Crystal record: ScHf2Ru9 (R-3m)

ScHf2Ru9 was modelled from ScHf2Fe9 (R-3m) by replacing Fe by Ru.

How was it computed?
VASP relaxed the cell in r2SCAN, with PBE PAW potentials (Sc_sv, Ru_pv, Hf_pv), a 450 eV cutoff, Gaussian smearing of 0.1 eV. A copy was also relaxed with PBEsol (Quantum ESPRESSO) and the machine-learned potential MACE-MPA-0.

Computing times, on virtual CPUs of a shared Intel Xeon server
Method | k-points | One run
r2SCAN (VASP) | 7×7×7 | not given
r2SCAN (GPAW) | 7×7×7 | 20 min on 8 CPUs
PBEsol (Quantum ESPRESSO) | 7×7×7 | not given
OFR2 (VASP) | 7×7×7 | not given
MACE-MPA-0 | n/a | under 1 s on 1 CPU
One run is the wall time to compute the 12-atom cell from scratch, at fixed geometry with those k-points, plus any analysis of its bands, orbitals and charges, which differs between methods.

A machine-learned potential finds that this structure, once disturbed, distorts and gains at least 15 meV per atom. The density of states is a broadened average over interpolated bands, and can be 20% or more from the value at the Fermi level itself.

Where are the atoms?
The crystal is trigonal (R-3m). Its primitive cell in fractional coordinates:
a, b, c = 5.071, 5.071, 9.135 Å; α, β, γ = 106.11°, 106.11°, 60°
Sc 0 0 0
Ru 0.5 0.5 0.5
Ru 0.3381 0.3381 0.0143
Ru 0.6619 0.6619 0.9857
Ru 0.4119 0.9231 0.7469
Ru 0.5881 0.0769 0.2531
Ru 0.4119 0.4119 0.7469
Ru 0.5881 0.5881 0.2531
Ru 0.9231 0.4119 0.7469
Ru 0.0769 0.5881 0.2531
Hf 0.1384 0.1384 0.4153
Hf 0.8616 0.8616 0.5847

What is known of its stability?
At 0 K, MACE-MPA-0 finds it unstable, with imaginary vibration at the zone centre (down to 75i cm⁻¹).

What does the calculation predict?
Property | Method and value
Formation energy (eV/atom) | r2SCAN gives −0.180, PBEsol gives −0.128, MACE-MPA-0 gives −0.135
Volume per atom (Å³) | r2SCAN gives 16.06, PBEsol gives 15.75, MACE-MPA-0 gives 16.26
Density of states within 0.4 eV of E_F (states/eV per atom) | r2SCAN gives 1.12, PBEsol gives 1.18

It has no band gap in r2SCAN, and the states at the Fermi level are mainly Ru d.